Relaxed structures: Sr3MgY3S8

In Sr3MgY3S8, one S atom in 16 (6-fold site) was replaced by N or Se. All runs used one cell of 30 atoms, in which the atoms and the lattice relaxed.

Sr3MgY3S8 (R-3m), relaxed in SG4 (VASP):
{"group": "R-3m", "cell": {"a": 7.853, "c": 20.236}, "sites": [["Mg", "3a", 0, 0, 0], ["S", "6c", 0, 0, 0.2571], ["S", "18h", 0.0071, 0.5036, 0.7395], ["Sr", "9d", 0, 0.5, 0.5], ["Y", "9e", 0, 0.5, 0]]}

Sr3MgY3S8 (R-3m), relaxed in HSE06 (our DFT code):
{"group": "R-3m", "cell": {"a": 7.936, "c": 20.411}, "sites": [["Mg", "3a", 0, 0, 0], ["S", "6c", 0, 0, 0.257], ["S", "18h", 0.0085, 0.5042, 0.7391], ["Sr", "9d", 0, 0.5, 0.5], ["Y", "9e", 0, 0.5, 0]]}

N substituting for S (6-fold site) in Sr3MgY3S8 (R-3m), 1 in 16, relaxed in r2SCAN (our DFT code):
{"group": "R3m", "cell": {"a": 7.906, "c": 40.558}, "sites": [["Mg", "3a", 0, 0, 0.0001], ["Mg", "3a", 0, 0, 0.4993], ["N", "3a", 0, 0, 0.1359], ["S", "3a", 0, 0, 0.3734], ["S", "3a", 0, 0, 0.6283], ["S", "3a", 0, 0, 0.8691], ["S", "9b", 0.008, 0.504, 0.6305], ["S", "9b", 0.0082, 0.5041, 0.1295], ["S", "9b", 0.1712, 0.3425, 0.7036], ["S", "9b", 0.1716, 0.3432, 0.2027], ["Sr", "9b", 0.011, 0.5055, 0.752], ["Sr", "9b", 0.1686, 0.3371, 0.5822], ["Y", "9b", 0.001, 0.5005, 0.0006], ["Y", "9b", 0.1811, 0.3622, 0.8301]]}

N substituting for S (6-fold site) in Sr3MgY3S8 (R-3m), 1 in 16, relaxed in PBEsol (our DFT code):
{"group": "R3m", "cell": {"a": 7.817, "c": 40.127}, "sites": [["Mg", "3a", 0, 0, 0.0001], ["Mg", "3a", 0, 0, 0.4993], ["N", "3a", 0, 0, 0.1357], ["S", "3a", 0, 0, 0.3735], ["S", "3a", 0, 0, 0.6283], ["S", "3a", 0, 0, 0.8689], ["S", "9b", 0.0066, 0.5033, 0.1293], ["S", "9b", 0.0067, 0.5033, 0.6303], ["S", "9b", 0.1706, 0.3412, 0.7039], ["S", "9b", 0.1711, 0.3421, 0.2029], ["Sr", "9b", 0.0113, 0.5057, 0.7521], ["Sr", "9b", 0.1686, 0.3371, 0.5822], ["Y", "9b", 0.0011, 0.5005, 0.0007], ["Y", "9b", 0.1807, 0.3615, 0.8301]]}

N substituting for S (6-fold site) in Sr3MgY3S8 (R-3m), 1 in 16, relaxed in SG4 (VASP):
{"group": "R3m", "cell": {"a": 7.807, "c": 40.164}, "sites": [["Mg", "3a", 0, 0, 0.5007], ["Mg", "3a", 0, 0, 0.9999], ["N", "3a", 0, 0, 0.8643], ["S", "3a", 0, 0, 0.1312], ["S", "3a", 0, 0, 0.3717], ["S", "3a", 0, 0, 0.6265], ["S", "9b", 0.0079, 0.5039, 0.6296], ["S", "9b", 0.0088, 0.5044, 0.1305], ["S", "9b", 0.1699, 0.3399, 0.2039], ["S", "9b", 0.17, 0.34, 0.703], ["Sr", "9b", 0.0038, 0.5019, 0.7512], ["Sr", "9b", 0.1724, 0.3448, 0.5812], ["Y", "9b", 0.0281, 0.514, 0.5032], ["Y", "9b", 0.1672, 0.3344, 0.3327]]}

N substituting for S (6-fold site) in Sr3MgY3S8 (R-3m), 1 in 16, relaxed in HSE06 (our DFT code):
{"group": "R3m", "cell": {"a": 7.887, "c": 40.527}, "sites": [["Mg", "3a", 0, 0, 0.0002], ["Mg", "3a", 0, 0, 0.4993], ["N", "3a", 0, 0, 0.1363], ["S", "3a", 0, 0, 0.3733], ["S", "3a", 0, 0, 0.6283], ["S", "3a", 0, 0, 0.8691], ["S", "9b", 0.0082, 0.5041, 0.6306], ["S", "9b", 0.0084, 0.5042, 0.1296], ["S", "9b", 0.1713, 0.3426, 0.7036], ["S", "9b", 0.1718, 0.3435, 0.2026], ["Sr", "9b", 0.0104, 0.5052, 0.752], ["Sr", "9b", 0.1686, 0.3372, 0.5822], ["Y", "9b", 0.001, 0.5005, 0.0006], ["Y", "9b", 0.1814, 0.3628, 0.8301]]}

Se substituting for S (6-fold site) in Sr3MgY3S8 (R-3m), 1 in 16, relaxed in r2SCAN (our DFT code):
{"group": "R3m", "cell": {"a": 7.98, "c": 41.005}, "sites": [["Mg", "3a", 0, 0, 0.5002], ["Mg", "3a", 0, 0, 0.9999], ["S", "3a", 0, 0, 0.3708], ["S", "3a", 0, 0, 0.6284], ["S", "3a", 0, 0, 0.8724], ["S", "9b", 0.0087, 0.5043, 0.1307], ["S", "9b", 0.0087, 0.5043, 0.6304], ["S", "9b", 0.1707, 0.3415, 0.7026], ["S", "9b", 0.1711, 0.3422, 0.2032], ["Se", "3a", 0, 0, 0.1278], ["Sr", "9b", 0.0008, 0.5004, 0.2503], ["Sr", "9b", 0.1689, 0.3378, 0.0825], ["Y", "9b", 0.0043, 0.5021, 0.5008], ["Y", "9b", 0.1669, 0.3339, 0.333]]}

Se substituting for S (6-fold site) in Sr3MgY3S8 (R-3m), 1 in 16, relaxed in PBEsol (our DFT code):
{"group": "R3m", "cell": {"a": 7.886, "c": 40.569}, "sites": [["Mg", "3a", 0, 0, 0.5002], ["Mg", "3a", 0, 0, 0.9999], ["S", "3a", 0, 0, 0.3707], ["S", "3a", 0, 0, 0.6284], ["S", "3a", 0, 0, 0.8725], ["S", "9b", 0.0075, 0.5037, 0.1305], ["S", "9b", 0.0075, 0.5037, 0.6301], ["S", "9b", 0.1701, 0.3403, 0.7029], ["S", "9b", 0.1705, 0.3409, 0.2034], ["Se", "3a", 0, 0, 0.1278], ["Sr", "9b", 0.0008, 0.5004, 0.2503], ["Sr", "9b", 0.169, 0.338, 0.0825], ["Y", "9b", 0.0044, 0.5022, 0.5008], ["Y", "9b", 0.1669, 0.3339, 0.333]]}

Se substituting for S (6-fold site) in Sr3MgY3S8 (R-3m), 1 in 16, relaxed in SG4 (VASP):
{"group": "R3m", "cell": {"a": 7.875, "c": 40.619}, "sites": [["Mg", "3a", 0, 0, 0.5002], ["Mg", "3a", 0, 0, 0.9999], ["S", "3a", 0, 0, 0.3706], ["S", "3a", 0, 0, 0.6285], ["S", "3a", 0, 0, 0.8724], ["S", "9b", 0.0075, 0.5037, 0.1306], ["S", "9b", 0.0075, 0.5037, 0.6302], ["S", "9b", 0.1701, 0.3402, 0.7028], ["S", "9b", 0.1704, 0.3409, 0.2033], ["Se", "3a", 0, 0, 0.1279], ["Sr", "9b", 0.0008, 0.5004, 0.2503], ["Sr", "9b", 0.169, 0.338, 0.0825], ["Y", "9b", 0.0045, 0.5023, 0.5008], ["Y", "9b", 0.1669, 0.3339, 0.333]]}

Se substituting for S (6-fold site) in Sr3MgY3S8 (R-3m), 1 in 16, relaxed in HSE06 (our DFT code):
{"group": "R3m", "cell": {"a": 7.959, "c": 40.971}, "sites": [["Mg", "3a", 0, 0, 0.0001], ["Mg", "3a", 0, 0, 0.4998], ["S", "3a", 0, 0, 0.1277], ["S", "3a", 0, 0, 0.3715], ["S", "3a", 0, 0, 0.6293], ["S", "9b", 0.0082, 0.5041, 0.6308], ["S", "9b", 0.0089, 0.5044, 0.1302], ["S", "9b", 0.171, 0.342, 0.2025], ["S", "9b", 0.171, 0.3421, 0.7029], ["Se", "3a", 0, 0, 0.8722], ["Sr", "9b", 0.0044, 0.5022, 0.2508], ["Sr", "9b", 0.1671, 0.3341, 0.0831], ["Y", "9b", 0.0005, 0.5003, 0.0003], ["Y", "9b", 0.1688, 0.3376, 0.8326]]}
